Relaxed structures: Sr2FeO3Cl

A uniaxial stress strained Sr2FeO3Cl along [110]. Positive strain is tensile. The atoms and the rest of the lattice relaxed, so that the only stress is the imposed one.

Sr2FeO3Cl (P4/nmm), spin-polarized, relaxed in PBEsol (VASP):
{"group": "P4/nmm", "origin": 2, "cell": {"a": 3.879, "c": 14.288}, "sites": [["Cl", "2c", 0.25, 0.25, 0.4253], ["Fe", "2c", 0.25, 0.25, 0.208], ["O", "2c", 0.25, 0.25, 0.0747], ["O", "4f", 0.25, 0.75, 0.2292], ["Sr", "2c", 0.25, 0.25, 0.6563], ["Sr", "2c", 0.25, 0.25, 0.9033]]}

Sr2FeO3Cl (P4/nmm), -3% uniaxial strain along [110], spin-polarized, relaxed in PBEsol (VASP):
{"group": "Cmme", "cell": {"a": 5.321, "b": 5.503, "c": 14.517}, "sites": [["Cl", "4g", 0, 0.25, 0.4246], ["Fe", "4g", 0, 0.25, 0.2068], ["O", "4g", 0, 0.25, 0.0743], ["O", "8l", 0.25, 0, 0.2279], ["Sr", "4g", 0, 0.25, 0.6583], ["Sr", "4g", 0, 0.25, 0.9051]]}

Sr2FeO3Cl (P4/nmm), -1.5% uniaxial strain along [110], spin-polarized, relaxed in PBEsol (VASP):
{"group": "Cmme", "cell": {"a": 5.404, "b": 5.494, "c": 14.395}, "sites": [["Cl", "4g", 0, 0.25, 0.4251], ["Fe", "4g", 0, 0.25, 0.2075], ["O", "4g", 0, 0.25, 0.0745], ["O", "8l", 0.25, 0, 0.2286], ["Sr", "4g", 0, 0.25, 0.6571], ["Sr", "4g", 0, 0.25, 0.9042]]}

Sr2FeO3Cl (P4/nmm), +1.5% uniaxial strain along [110], spin-polarized, relaxed in PBEsol (VASP):
{"group": "Cmme", "cell": {"a": 5.475, "b": 5.568, "c": 14.198}, "sites": [["Cl", "4g", 0, 0.25, 0.5745], ["Fe", "4g", 0, 0.25, 0.7915], ["O", "4g", 0, 0.25, 0.9252], ["O", "8l", 0.25, 0, 0.2295], ["Sr", "4g", 0, 0.25, 0.0974], ["Sr", "4g", 0, 0.25, 0.3443]]}

Sr2FeO3Cl (P4/nmm), +3% uniaxial strain along [110], spin-polarized, relaxed in PBEsol (VASP):
{"group": "Cmme", "cell": {"a": 5.463, "b": 5.651, "c": 14.118}, "sites": [["Cl", "4g", 0, 0.25, 0.5744], ["Fe", "4g", 0, 0.25, 0.7911], ["O", "4g", 0, 0.25, 0.9251], ["O", "8l", 0.25, 0, 0.2298], ["Sr", "4g", 0, 0.25, 0.0979], ["Sr", "4g", 0, 0.25, 0.3448]]}

Sr2FeO3Cl (P4/nmm), +3% uniaxial strain along [110], other dimensions held, spin-polarized, relaxed in PBEsol (VASP):
{"group": "Cmme", "cell": {"a": 5.486, "b": 5.651, "c": 14.288}, "sites": [["Cl", "4g", 0, 0.25, 0.5768], ["Fe", "4g", 0, 0.25, 0.793], ["O", "4g", 0, 0.25, 0.9256], ["O", "8l", 0.25, 0, 0.2279], ["Sr", "4g", 0, 0.25, 0.0972], ["Sr", "4g", 0, 0.25, 0.342]]}
